Relaxed structures: AgNCO

In AgNCO, one O atom in 6 was replaced by F or S. All runs used one cell of 24 atoms, in which the atoms and the lattice relaxed.

AgNCO (R-3), relaxed in HSE06 (our DFT code):
{"group": "R-3", "cell": {"a": 16.108, "c": 5.76}, "sites": [["Ag", "18f", 0.0538, 0.8531, 0.0101], ["C", "18f", 0.0531, 0.2137, 0.2552], ["N", "18f", 0.0587, 0.2449, 0.4413], ["O", "18f", 0.0557, 0.4535, 0.3016]]}

AgNCO (R-3), relaxed in BEEF-vdW (VASP):
{"group": "R-3", "cell": {"a": 16.309, "c": 5.852}, "sites": [["Ag", "18f", 0.0564, 0.2004, 0.0116], ["C", "18f", 0.0497, 0.8363, 0.2517], ["N", "18f", 0.0536, 0.8091, 0.437], ["O", "18f", 0.0561, 0.6087, 0.2968]]}

AgNCO (R-3), relaxed in r2SCAN+D3(BJ)-ATM (our DFT code):
{"group": "R-3", "cell": {"a": 15.416, "c": 5.663}, "sites": [["Ag", "18f", 0.0583, 0.8561, 0.0057], ["C", "18f", 0.0499, 0.2129, 0.2695], ["N", "18f", 0.0549, 0.245, 0.4603], ["O", "18f", 0.0541, 0.4481, 0.3263]]}

AgNCO (R-3), relaxed in LDA (SIESTA):
{"group": "R-3", "cell": {"a": 14.85, "c": 5.596}, "sites": [["Ag", "18f", 0.065, 0.2065, 0.9987], ["C", "18f", 0.0468, 0.8347, 0.269], ["N", "18f", 0.0517, 0.8072, 0.468], ["O", "18f", 0.0542, 0.6089, 0.3405]]}

S substituting for O in AgNCO (R-3), 1 in 6, relaxed in HSE06 (our DFT code):
24
Lattice="-0.0453 -0.0208 5.821 -0.1242 -9.5036 1.973 8.0635 4.8355 1.8619" pbc="T T T"
C 3.031 -0.614 1.492
S 1.23 -4.017 1.849
Ag 0.591 -6.632 1.967
N 3.462 -0.766 2.568
N 0.932 -3.347 3.296
C 5.802 2.525 3.397
O 3.908 -0.933 3.688
Ag 5.138 -5.579 3.836
Ag 5.898 -2.757 3.866
O 2.578 -6.522 4.086
C 0.755 -2.864 4.343
N 5.504 2.196 4.478
N 2.266 -6.927 5.191
C 7.058 -1.707 5.314
O 5.198 1.846 5.604
Ag 2.734 0.793 5.757
O 4.116 -3.701 5.984
Ag 1.962 -1.994 5.954
C 1.957 -7.307 6.253
N 6.953 -1.208 6.365
N 4.551 -3.87 7.106
O 6.851 -0.698 7.467
Ag 7.298 1.853 7.82
C 4.953 -4.036 8.192

S substituting for O in AgNCO (R-3), 1 in 6, relaxed in PBEsol (our DFT code):
24
Lattice="-0.057 -0.0433 5.7473 -0.1906 -9.1346 1.985 7.903 4.6908 1.802" pbc="T T T"
C 2.985 -0.582 1.45
S 1.165 -3.883 1.844
Ag 0.545 -6.414 1.95
N 3.466 -0.667 2.53
N 0.861 -3.243 3.293
C 5.65 2.44 3.35
O 3.958 -0.766 3.644
Ag 4.96 -5.319 3.822
Ag 5.8 -2.649 3.783
O 2.497 -6.191 3.995
C 0.673 -2.765 4.362
N 5.336 2.098 4.441
N 2.176 -6.624 5.094
C 6.914 -1.631 5.225
Ag 2.659 0.704 5.61
O 5.018 1.73 5.564
O 3.903 -3.584 5.863
Ag 1.826 -1.92 5.936
C 1.848 -7.034 6.157
N 6.767 -1.139 6.293
N 4.356 -3.729 6.988
O 6.62 -0.647 7.405
Ag 7.109 1.846 7.721
C 4.772 -3.873 8.09

S substituting for O in AgNCO (R-3), 1 in 6, relaxed in r2SCAN (our DFT code):
24
Lattice="-0.0529 -0.0222 5.749 -0.1701 -9.1734 1.9519 7.8395 4.7059 1.8249" pbc="T T T"
C 2.963 -0.572 1.535
S 1.228 -3.905 1.785
Ag 0.513 -6.443 1.939
N 3.383 -0.709 2.624
N 0.902 -3.223 3.21
C 5.619 2.45 3.394
Ag 4.904 -5.357 3.773
Ag 5.695 -2.643 3.797
O 3.826 -0.868 3.76
O 2.484 -6.23 3.941
C 0.697 -2.719 4.254
N 5.342 2.11 4.483
N 2.17 -6.651 5.054
C 6.825 -1.637 5.299
O 5.05 1.743 5.623
Ag 2.692 0.791 5.69
O 3.934 -3.559 5.767
Ag 1.888 -1.875 5.859
C 1.852 -7.048 6.115
N 6.679 -1.148 6.358
N 4.383 -3.716 6.899
O 6.533 -0.649 7.473
Ag 7.058 1.853 7.68
C 4.778 -3.869 7.997

S substituting for O in AgNCO (R-3), 1 in 6, relaxed in BEEF-vdW (VASP):
24
Lattice="-0.0751 -0.0351 5.8964 -0.1353 -9.6284 2.0221 8.1619 4.8917 1.8338" pbc="T T T"
C 3.085 -0.611 1.463
S 1.278 -4.068 1.914
Ag 0.597 -6.741 2.076
N 3.544 -0.724 2.55
N 0.956 -3.404 3.347
C 5.876 2.503 3.375
O 4.021 -0.855 3.683
Ag 5.204 -5.636 3.919
Ag 5.996 -2.803 3.854
O 2.521 -6.447 4.218
C 0.747 -2.919 4.408
N 5.603 2.119 4.463
N 2.229 -6.921 5.324
C 7.11 -1.745 5.361
O 5.319 1.708 5.596
Ag 2.741 0.788 5.784
O 4.114 -3.881 6.044
Ag 1.918 -2.001 6.031
C 1.935 -7.368 6.383
N 6.942 -1.246 6.423
N 4.578 -4.013 7.182
O 6.776 -0.734 7.54
Ag 7.329 1.881 7.805
C 4.998 -4.14 8.284

S substituting for O in AgNCO (R-3), 1 in 6, relaxed in r2SCAN+D3(BJ)-ATM (our DFT code):
24
Lattice="-0.0625 -0.0251 5.735 -0.2036 -9.0657 1.9522 7.7731 4.676 1.804" pbc="T T T"
C 2.927 -0.539 1.547
S 1.234 -3.856 1.771
Ag 0.468 -6.352 1.937
N 3.345 -0.672 2.636
N 0.889 -3.168 3.188
C 5.567 2.422 3.388
Ag 4.819 -5.29 3.757
Ag 5.624 -2.605 3.768
O 3.787 -0.83 3.773
O 2.417 -6.114 3.918
C 0.673 -2.664 4.229
N 5.304 2.074 4.477
N 2.106 -6.542 5.029
C 6.73 -1.602 5.289
O 5.023 1.698 5.618
O 3.863 -3.529 5.715
Ag 2.668 0.804 5.675
Ag 1.851 -1.831 5.843
C 1.792 -6.947 6.087
N 6.567 -1.125 6.35
N 4.321 -3.681 6.845
O 6.404 -0.637 7.468
Ag 6.988 1.837 7.646
C 4.717 -3.828 7.942

S substituting for O in AgNCO (R-3), 1 in 6, relaxed in LDA (SIESTA):
24
Lattice="-0.061 -0.0233 5.6642 -0.274 -8.729 1.9259 7.5311 4.5682 1.7827" pbc="T T T"
C 2.802 -0.463 1.536
S 1.261 -3.709 1.717
Ag 0.302 -6.044 1.823
N 3.207 -0.589 2.66
N 0.876 -3.041 3.134
C 5.403 2.334 3.342
Ag 4.578 -5.129 3.671
O 2.29 -5.868 3.764
Ag 5.329 -2.5 3.772
O 3.636 -0.751 3.818
C 0.645 -2.533 4.202
N 5.136 2 4.464
N 1.971 -6.269 4.9
C 6.449 -1.462 5.196
O 3.686 -3.382 5.574
Ag 2.583 0.882 5.644
O 4.853 1.639 5.625
Ag 1.817 -1.705 5.743
C 1.635 -6.653 5.989
N 6.28 -1.004 6.294
N 4.157 -3.528 6.719
O 6.113 -0.543 7.44
Ag 6.819 1.782 7.595
C 4.528 -3.672 7.853
